Relaxed structures: Y2AuSi2

The outermost plane of Y on both faces of a (100) film of Y2AuSi2 was replaced by La, Gd or Er. The film has 15 atoms in its cell. They relaxed, at the in-plane lattice that an earlier step gave it.

A (100) film of Y2AuSi2, about 10 Å thick (on the ordered crystal's own axes), relaxed in PBEsol (VASP):
15
Lattice="6.7817 0 0 0 4.2757 0 0 0 22.1478" pbc="T T F"
Y 5.495 0 6.601
Si 0.851 2.138 6.714
Au 3.447 2.138 7.843
Si 6.009 2.138 8.52
Y 1.287 0 8.698
Y 4.635 0 9.939
Si 2.506 2.138 10.254
Au 0 2.138 11.074
Si 4.276 2.138 11.894
Y 2.146 0 12.209
Y 5.495 0 13.449
Si 0.773 2.138 13.628
Au 3.334 2.138 14.305
Si 5.93 2.138 15.434
Y 1.287 0 15.547

A (100) film of Y2AuSi2, about 10 Å thick (on the ordered crystal's own axes), with La for the outermost Y, relaxed in PBEsol (VASP):
15
Lattice="6.7817 0 0 0 4.2757 0 0 0 21.9478" pbc="T T F"
La 5.45 0 6.312
Si 0.915 2.138 6.634
Au 3.395 2.138 7.759
Si 6.012 2.138 8.396
Y 1.254 0 8.643
Y 4.621 0 9.816
Si 2.495 2.138 10.175
Au 0 2.138 10.974
Si 4.286 2.138 11.773
Y 2.161 0 12.132
Y 5.528 0 13.305
Si 0.77 2.138 13.552
Au 3.386 2.138 14.189
Si 5.867 2.138 15.314
La 1.332 0 15.636
